Crystal record: K2W3O9 (P-3m1)

K2W3O9 was modelled from Na2W3O9 (P-3m1) by replacing Na by K.

Method
We optimised the atoms and lattice with plane-wave PBEsol in VASP, keeping the symmetry. For comparison we relaxed it with the machine-learned potential PET-OMAD-S.

Computing times, on virtual CPUs of a shared server
Method | k-points | One run
PBEsol (VASP) | 6×6×5 | 4 min on 1 CPU
PET-OMAD-S | n/a | under 1 s on 1 CPU
One run is the wall time to compute the 14-atom cell from scratch, at fixed geometry with those k-points, plus any analysis of its bands, orbitals and charges, which differs between methods.

The density of states is a broadened average over interpolated bands, and can be 20% or more from the value at the Fermi level itself.

Properties
Property | PBEsol | PET-OMAD-S
Formation energy (eV/atom) | −2.267 | n/a
Volume per atom (Å³) | 12.56 | 12.54
Bulk modulus (GPa) | n/a | 218
Density of states within 0.4 eV of E_F (states/eV per atom) | 0.16 | n/a

It has no band gap in PBEsol, and the states at the Fermi level are mainly W d and O p.

Stability
At 0 K, PET-OMAD-S finds no imaginary vibration in a supercell of 56 atoms.

Structure
The crystal is trigonal, P-3m1 (No. 164), with a = 5.493 Å, c = 6.732 Å. Its sites are O 6i (0.1673, 0.3346, 0.334), 3e (0, 1/2, 0); K 2d (2/3, 1/3, 0.330); W 1b (0, 0, 1/2), 2d (1/3, 2/3, 0.163).